Relaxed structures: ScGaAl2N4

Biaxial strain was applied to ScGaAl2N4 in the (001) plane. Positive strain is tensile. Indices refer to the conventional cell of the ordered crystal (Pm). On the hexagonal axes of the simpler crystal in which Sc and Ga aren't told apart, (001) is of the type {10-10}. The atoms and the rest of the lattice relaxed, so that the only stress is the imposed one.

ScGaAl2N4 (Pm), relaxed in PBE (VASP):
{"group": "Pm", "cell": {"a": 5.2, "b": 3.244, "c": 5.634, "beta": 90.17}, "sites": [["Al", "1a", 0.9988, 0, 0.9953], ["Al", "1b", 0.9965, 0.5, 0.504], ["Ga", "1b", 0.4989, 0.5, 0.8337], ["N", "1a", 0.0922, 0, 0.3319], ["N", "1a", 0.6329, 0, 0.9857], ["N", "1b", 0.1146, 0.5, 0.8339], ["N", "1b", 0.6338, 0.5, 0.5152], ["Sc", "1a", 0.5051, 0, 0.3337]]}

ScGaAl2N4 (Pm), relaxed in LDA (GPAW):
{"group": "Pm", "cell": {"a": 5.121, "b": 3.205, "c": 5.565, "beta": 90.15}, "sites": [["Al", "1a", 0.9994, 0, 0.996], ["Al", "1b", 0.9978, 0.5, 0.503], ["Ga", "1b", 0.4977, 0.5, 0.8342], ["N", "1a", 0.0945, 0, 0.3319], ["N", "1a", 0.6328, 0, 0.9888], ["N", "1b", 0.1116, 0.5, 0.8337], ["N", "1b", 0.6334, 0.5, 0.5118], ["Sc", "1a", 0.5056, 0, 0.334]]}

ScGaAl2N4 (Pm), -1.6% biaxial strain in the (001) plane, relaxed in PBE (VASP):
{"group": "Pm", "cell": {"a": 5.117, "b": 3.192, "c": 5.708, "beta": 90.2}, "sites": [["Al", "1a", 0.0001, 0, 0.9954], ["Al", "1b", 0.9982, 0.5, 0.5052], ["Ga", "1b", 0.4996, 0.5, 0.833], ["N", "1a", 0.0908, 0, 0.3298], ["N", "1a", 0.6313, 0, 0.9875], ["N", "1b", 0.1133, 0.5, 0.8318], ["N", "1b", 0.6316, 0.5, 0.5187], ["Sc", "1a", 0.508, 0, 0.332]]}

ScGaAl2N4 (Pm), -0.8% biaxial strain in the (001) plane, relaxed in PBE (VASP):
{"group": "Pm", "cell": {"a": 5.159, "b": 3.218, "c": 5.671, "beta": 90.19}, "sites": [["Al", "1a", 0.9994, 0, 0.9953], ["Al", "1b", 0.9973, 0.5, 0.5046], ["Ga", "1b", 0.4992, 0.5, 0.8334], ["N", "1a", 0.0916, 0, 0.3309], ["N", "1a", 0.6321, 0, 0.9866], ["N", "1b", 0.114, 0.5, 0.8329], ["N", "1b", 0.6327, 0.5, 0.517], ["Sc", "1a", 0.5065, 0, 0.3328]]}

ScGaAl2N4 (Pm), +0.8% biaxial strain in the (001) plane, relaxed in PBE (VASP):
{"group": "Pm", "cell": {"a": 5.242, "b": 3.27, "c": 5.599, "beta": 90.15}, "sites": [["Al", "1a", 0.9983, 0, 0.9953], ["Al", "1b", 0.9957, 0.5, 0.5034], ["Ga", "1b", 0.4986, 0.5, 0.834], ["N", "1a", 0.0928, 0, 0.3329], ["N", "1a", 0.6336, 0, 0.9848], ["N", "1b", 0.1152, 0.5, 0.8349], ["N", "1b", 0.6348, 0.5, 0.5134], ["Sc", "1a", 0.5037, 0, 0.3346]]}

ScGaAl2N4 (Pm), +1.6% biaxial strain in the (001) plane, relaxed in PBE (VASP):
{"group": "Pm", "cell": {"a": 5.283, "b": 3.296, "c": 5.565, "beta": 90.13}, "sites": [["Al", "1a", 0.9978, 0, 0.9953], ["Al", "1b", 0.9949, 0.5, 0.5029], ["Ga", "1b", 0.4985, 0.5, 0.8343], ["N", "1a", 0.0933, 0, 0.334], ["N", "1a", 0.6343, 0, 0.9841], ["N", "1b", 0.1157, 0.5, 0.8358], ["N", "1b", 0.6358, 0.5, 0.5116], ["Sc", "1a", 0.5025, 0, 0.3355]]}

ScGaAl2N4 (Pm), +1.6% biaxial strain in the (001) plane, relaxed in LDA (GPAW):
{"group": "Pm", "cell": {"a": 5.203, "b": 3.256, "c": 5.487, "beta": 90.11}, "sites": [["Al", "1a", 0.9982, 0, 0.9957], ["Al", "1b", 0.9962, 0.5, 0.5018], ["Ga", "1b", 0.4969, 0.5, 0.8351], ["N", "1a", 0.0957, 0, 0.3341], ["N", "1a", 0.6341, 0, 0.9866], ["N", "1b", 0.1132, 0.5, 0.8359], ["N", "1b", 0.6356, 0.5, 0.5082], ["Sc", "1a", 0.5029, 0, 0.3359]]}

ScGaAl2N4 (Pm), +1.6% biaxial strain in the (001) plane, other dimensions held, relaxed in PBE (VASP):
{"group": "Pm", "cell": {"a": 5.283, "b": 3.296, "c": 5.634, "beta": 90.17}, "sites": [["Al", "1a", 0.998, 0, 0.9954], ["Al", "1b", 0.9951, 0.5, 0.5034], ["Ga", "1b", 0.4991, 0.5, 0.8337], ["N", "1a", 0.0931, 0, 0.3331], ["N", "1a", 0.6336, 0, 0.9852], ["N", "1b", 0.1152, 0.5, 0.8349], ["N", "1b", 0.6348, 0.5, 0.5129], ["Sc", "1a", 0.5037, 0, 0.3348]]}
